Relaxed structures: Mg2Pd4Sn3

The outermost plane of Sn on both faces of a (001) film of Mg2Pd4Sn3 was replaced by Si, Ga or Pb. The film has 9 atoms in its cell. They relaxed, at the in-plane lattice that an earlier step gave it.

A (001) film of Mg2Pd4Sn3, about 9 Å thick ({0001} on the underlying hexagonal axes), relaxed in PBEsol:
9
Lattice="4.5384 -0.0001 0 -2.2587 3.9364 0 0 0 20.3475" pbc="T T F"
Sn 4.513 0.014 6.464
Pd 2.248 1.327 7.478
Mg -0.02 2.64 8.23
Pd 4.51 0.017 9.257
Sn 2.241 1.331 10.174
Pd -0.028 2.645 11.091
Mg 4.502 0.021 12.117
Pd 2.234 1.335 12.869
Sn -0.032 2.647 13.883

A (001) film of Mg2Pd4Sn3, about 9 Å thick ({0001} on the underlying hexagonal axes), relaxed in r2SCAN:
9
Lattice="4.5384 -0.0001 0 -2.2587 3.9364 0 0 0 20.3475" pbc="T T F"
Sn 4.513 0.015 6.418
Pd 2.247 1.327 7.464
Mg -0.021 2.64 8.22
Pd 4.51 0.017 9.234
Sn 2.241 1.331 10.174
Pd -0.028 2.645 11.114
Mg 4.502 0.021 12.128
Pd 2.234 1.334 12.883
Sn -0.031 2.646 13.93

A (001) film of Mg2Pd4Sn3, about 9 Å thick ({0001} on the underlying hexagonal axes), with Si for the outermost Sn, relaxed in PBEsol:
9
Lattice="4.5384 -0.0001 0 -2.2587 3.9364 0 0 0 20.4194" pbc="T T F"
Si 4.514 0.014 7.082
Pd 2.252 1.324 7.475
Mg -0.017 2.638 8.022
Pd 4.508 0.017 9.492
Sn 2.241 1.331 10.21
Pd -0.027 2.644 10.928
Mg 4.499 0.023 12.398
Pd 2.229 1.337 12.944
Si -0.033 2.647 13.337

A (001) film of Mg2Pd4Sn3, about 9 Å thick ({0001} on the underlying hexagonal axes), with Si for the outermost Sn, relaxed in r2SCAN:
9
Lattice="4.5384 -0.0001 0 -2.2587 3.9364 0 0 0 20.4194" pbc="T T F"
Si 4.511 0.016 7.062
Pd 2.25 1.325 7.458
Mg -0.019 2.64 7.974
Pd 4.509 0.017 9.475
Sn 2.241 1.331 10.21
Pd -0.028 2.644 10.944
Mg 4.501 0.022 12.446
Pd 2.232 1.336 12.962
Si -0.03 2.646 13.358

A (001) film of Mg2Pd4Sn3, about 9 Å thick ({0001} on the underlying hexagonal axes), with Ga for the outermost Sn, relaxed in PBEsol:
9
Lattice="4.5384 -0.0001 0 -2.2587 3.9364 0 0 0 20.4194" pbc="T T F"
Ga 4.511 0.016 6.867
Pd 2.249 1.326 7.56
Mg -0.02 2.64 8.179
Pd 4.509 0.017 9.414
Sn 2.241 1.331 10.21
Pd -0.028 2.644 11.005
Mg 4.502 0.021 12.241
Pd 2.232 1.335 12.86
Ga -0.03 2.646 13.552

A (001) film of Mg2Pd4Sn3, about 9 Å thick ({0001} on the underlying hexagonal axes), with Ga for the outermost Sn, relaxed in r2SCAN:
9
Lattice="4.5384 -0.0001 0 -2.2587 3.9364 0 0 0 20.4194" pbc="T T F"
Ga 4.51 0.016 6.84
Pd 2.248 1.326 7.545
Mg -0.021 2.64 8.164
Pd 4.509 0.017 9.392
Sn 2.241 1.331 10.21
Pd -0.028 2.644 11.028
Mg 4.502 0.021 12.256
Pd 2.233 1.335 12.874
Ga -0.029 2.645 13.579

A (001) film of Mg2Pd4Sn3, about 9 Å thick ({0001} on the underlying hexagonal axes), with Pb for the outermost Sn, relaxed in PBEsol:
9
Lattice="4.5384 -0.0001 0 -2.2587 3.9364 0 0 0 20.4194" pbc="T T F"
Pb 4.511 0.016 6.284
Pd 2.245 1.328 7.574
Mg -0.022 2.641 8.267
Pd 4.509 0.017 9.289
Sn 2.241 1.331 10.21
Pd -0.028 2.644 11.13
Mg 4.504 0.02 12.152
Pd 2.236 1.333 12.846
Pb -0.03 2.645 14.136

A (001) film of Mg2Pd4Sn3, about 9 Å thick ({0001} on the underlying hexagonal axes), with Pb for the outermost Sn, relaxed in r2SCAN:
9
Lattice="4.5384 -0.0001 0 -2.2587 3.9364 0 0 0 20.4194" pbc="T T F"
Pb 4.51 0.016 6.233
Pd 2.245 1.328 7.556
Mg -0.023 2.641 8.259
Pd 4.509 0.017 9.274
Sn 2.241 1.331 10.21
Pd -0.028 2.644 11.145
Mg 4.504 0.02 12.161
Pd 2.237 1.333 12.863
Pb -0.029 2.645 14.186
